Relaxed structures: RuTe2

The amount of In in RuTe2 was varied, by putting it in place of one Ru atom in cells of 24 and 12 atoms. In each cell the atoms and the lattice relaxed.

In substituting for Ru in RuTe2 (Pa-3), 12.5% In, relaxed in r2SCAN (VASP):
{"group": "R-3", "cell": {"a": 9.231, "c": 22.612}, "sites": [["In", "3a", 0, 0, 0], ["Ru", "3b", 0, 0, 0.5], ["Ru", "9d", 0, 0.5, 0.5], ["Ru", "9e", 0, 0.5, 0], ["Te", "6c", 0, 0, 0.1848], ["Te", "6c", 0, 0, 0.3141], ["Te", "18f", 0.0005, 0.2506, 0.4376], ["Te", "18f", 0.007, 0.2718, 0.9339]]}

In substituting for Ru in RuTe2 (Pa-3), 12.5% In, relaxed in PBEsol (VASP):
{"group": "R-3", "cell": {"a": 9.134, "c": 22.391}, "sites": [["In", "3a", 0, 0, 0], ["Ru", "3b", 0, 0, 0.5], ["Ru", "9d", 0, 0.5, 0.5], ["Ru", "9e", 0, 0.5, 0], ["Te", "6c", 0, 0, 0.1842], ["Te", "6c", 0, 0, 0.3147], ["Te", "18f", 0.002, 0.2514, 0.4378], ["Te", "18f", 0.0093, 0.2732, 0.9341]]}

In substituting for Ru in RuTe2 (Pa-3), 25% In, relaxed in r2SCAN (VASP):
{"group": "R-3", "cell": {"a": 9.393, "c": 11.464}, "sites": [["In", "3a", 0, 0, 0], ["Ru", "9e", 0, 0.5, 0], ["Te", "6c", 0, 0, 0.369], ["Te", "18f", 0.0024, 0.7299, 0.1345]]}

In substituting for Ru in RuTe2 (Pa-3), 25% In, relaxed in PBEsol (VASP):
{"group": "R-3", "cell": {"a": 9.287, "c": 11.361}, "sites": [["In", "3a", 0, 0, 0], ["Ru", "9e", 0, 0.5, 0], ["Te", "6c", 0, 0, 0.3678], ["Te", "18f", 0.0044, 0.7306, 0.1341]]}
